Computed properties of In2Al2STe3 (P3m1)

In2Al2STe3 was modelled from In2Ga2STe3 (P3m1; itself made from GaTe by substitution) by replacing Ga by Al.

Method
We optimised the atoms and lattice with plane-wave r2SCAN+D3(BJ) in VASP, keeping the symmetry. We then ran the hybrid HSE06+D3(BJ) (VASP) and PBEsol+SOC (VASP) on the result. For comparison we relaxed it with rev-vdW-DF2 (VASP).

Computing times, on virtual CPUs of a shared Intel Xeon server
Method | k-points | One run
r2SCAN+D3(BJ) (VASP) | 10×10×2 | not given
r2SCAN+D3(BJ) (GPAW) | 10×10×2 | 6 min on 8 CPUs
rev-vdW-DF2 (VASP) | 10×10×2 | not given
PBEsol+SOC (VASP) | 10×10×2 | not given
HLE17 (VASP) | 10×10×2 | not given
HSE06+D3(BJ) (VASP) | 10×10×2 | not given
One run is the wall time to compute the 8-atom cell from scratch, at fixed geometry with those k-points, plus any analysis of its bands, orbitals and charges, which differs between methods. HSE06+D3(BJ) (VASP) takes its exact exchange from every second k-point along each axis.

The formation energy's elemental references include the S8 molecule.

Properties
Property | Method and value
Band gap (eV) | r2SCAN+D3(BJ) gives 0.84, HSE06+D3(BJ) gives 1.19, rev-vdW-DF2 gives 0.40, PBEsol+SOC gives 0.38
Formation energy (eV/atom) | r2SCAN+D3(BJ) gives −0.489, rev-vdW-DF2 gives −0.389
Volume per atom (Å³) | r2SCAN+D3(BJ) gives 31.13, rev-vdW-DF2 gives 31.34
Harmonic-mean electron mass (m_e) | r2SCAN+D3(BJ) gives 0.199, rev-vdW-DF2 gives 0.117
Harmonic-mean hole mass (m_e) | r2SCAN+D3(BJ) gives 0.30, rev-vdW-DF2 gives 0.17

In r2SCAN+D3(BJ) the gap is direct; the valence edge is mainly Te p and S p. The hybrid MN12-SX in the program VASP has no result, as it failed a test of convergence.

Structure
Trigonal, P3m1 (No. 156), with a = 4.086 Å, c = 17.220 Å
S 1b (1/3, 2/3, 0.5953)
Al 1b (1/3, 2/3, 0.1826), 1b (1/3, 2/3, 0.3310)
In 1c (2/3, 1/3, 0.6558), 1c (2/3, 1/3, 0.8175)
Te 1b (1/3, 2/3, 0.9046), 1c (2/3, 1/3, 0.4037), 1c (2/3, 1/3, 0.1094)